Relaxed structures: Ag2AuSn

The amount of Cd in Ag2AuSn was varied, by putting it in place of one Ag atom (next to 9 Ag and 3 Sn) in cells of 36, 16 and 8 atoms. In each cell the atoms and the lattice relaxed.

Ag2AuSn (P3m1), relaxed in SCAN (VASP):
{"group": "P3m1", "cell": {"a": 3.034, "c": 9.615}, "sites": [["Ag", "1a", 0, 0, 0.7316], ["Ag", "1b", "1/3", "2/3", 0.4988], ["Au", "1a", 0, 0, 0.2621], ["Sn", "1b", "1/3", "2/3", 0.0075]]}

Cd substituting for Ag (next to 9 Ag and 3 Sn) in Ag2AuSn (P3m1), 5.56% Cd, relaxed in PBEsol (VASP):
{"group": "R3m", "cell": {"a": 9.1, "c": 28.531}, "sites": [["Ag", "3a", 0, 0, 0.0882], ["Ag", "3a", 0, 0, 0.4225], ["Ag", "9b", 0.1043, 0.5521, 0.5007], ["Ag", "9b", 0.1095, 0.5547, 0.1667], ["Ag", "9b", 0.1106, 0.2213, 0.1667], ["Ag", "18c", 0.001, 0.3358, 0.755], ["Au", "3a", 0, 0, 0.2466], ["Au", "3a", 0, 0, 0.5782], ["Au", "3a", 0, 0, 0.9117], ["Au", "18c", 0.0006, 0.3317, 0.2462], ["Cd", "3a", 0, 0, 0.7582], ["Sn", "9b", 0.1104, 0.5552, 0.3295], ["Sn", "9b", 0.1109, 0.2218, 0.9986], ["Sn", "9b", 0.1111, 0.5555, 0.0003]]}

Cd substituting for Ag (next to 9 Ag and 3 Sn) in Ag2AuSn (P3m1), 5.56% Cd, relaxed in LDA (SIESTA):
{"group": "R3m", "cell": {"a": 8.967, "c": 28.364}, "sites": [["Ag", "3a", 0, 0, 0.0885], ["Ag", "3a", 0, 0, 0.4223], ["Ag", "9b", 0.1059, 0.5529, 0.5002], ["Ag", "9b", 0.1101, 0.555, 0.1663], ["Ag", "9b", 0.1106, 0.2213, 0.1667], ["Ag", "18c", 0.0011, 0.336, 0.7551], ["Au", "3a", 0, 0, 0.2464], ["Au", "3a", 0, 0, 0.5781], ["Au", "3a", 0, 0, 0.9115], ["Au", "18c", 0.0001, 0.3325, 0.2458], ["Cd", "3a", 0, 0, 0.7579], ["Sn", "9b", 0.1105, 0.5553, 0.3305], ["Sn", "9b", 0.111, 0.222, 0.9991], ["Sn", "9b", 0.1111, 0.5555, 0.0005]]}

Cd substituting for Ag (next to 9 Ag and 3 Sn) in Ag2AuSn (P3m1), 12.5% Cd, relaxed in PBEsol (VASP):
{"group": "P3m1", "cell": {"a": 6.124, "c": 9.43}, "sites": [["Ag", "1c", "2/3", "1/3", 0.5028], ["Ag", "3d", 0.0053, 0.5026, 0.7355], ["Ag", "3d", 0.171, 0.3421, 0.4961], ["Au", "1a", 0, 0, 0.2653], ["Au", "3d", 0.5043, 0.0086, 0.2609], ["Cd", "1a", 0, 0, 0.7253], ["Sn", "1c", "2/3", "1/3", 0.9922], ["Sn", "3d", 0.167, 0.334, 0.0123]]}

Cd substituting for Ag (next to 9 Ag and 3 Sn) in Ag2AuSn (P3m1), 12.5% Cd, relaxed in LDA (SIESTA):
{"group": "P3m1", "cell": {"a": 5.985, "c": 9.5}, "sites": [["Ag", "1c", "2/3", "1/3", 0.5015], ["Ag", "3d", 0.0027, 0.5013, 0.7342], ["Ag", "3d", 0.1698, 0.3397, 0.4981], ["Au", "1a", 0, 0, 0.2662], ["Au", "3d", 0.5018, 0.0036, 0.2628], ["Cd", "1a", 0, 0, 0.7265], ["Sn", "1c", "2/3", "1/3", 0.9929], ["Sn", "3d", 0.1671, 0.3342, 0.0091]]}

Cd substituting for Ag (next to 9 Ag and 3 Sn) in Ag2AuSn (P3m1), 25% Cd, relaxed in PBEsol (VASP):
8
Lattice="3.0431 0 0 -1.5215 2.6354 0 0 0 19.4253" pbc="T T T"
Au 0 0 2.426
Ag 0 1.757 4.668
Cd 0 0 6.992
Sn 0 1.757 9.966
Au 0 0 12.41
Ag 0 1.757 14.659
Ag 0 0 16.879
Sn 0 1.757 19.414

Cd substituting for Ag (next to 9 Ag and 3 Sn) in Ag2AuSn (P3m1), 25% Cd, relaxed in SCAN (VASP):
8
Lattice="3.0655 0 0 -1.5327 2.6548 0 0 0 19.5683" pbc="T T T"
Sn 0 1.77 0.057
Au 0 0 2.43
Ag 0 1.77 4.665
Cd 0 0 6.99
Sn 0 1.77 10.107
Au 0 0 12.503
Ag 0 1.77 14.754
Ag 0 0 16.982

Cd substituting for Ag (next to 9 Ag and 3 Sn) in Ag2AuSn (P3m1), 25% Cd, relaxed in LDA (SIESTA):
8
Lattice="2.9929 0 0 -1.4964 2.5919 0 0 0 19.2918" pbc="T T T"
Au 0 0 2.446
Ag 0 1.728 4.679
Cd 0 0 6.957
Sn 0 1.728 9.847
Au 0 0 12.311
Ag 0 1.728 14.549
Ag 0 0 16.751
Sn 0 1.728 19.274
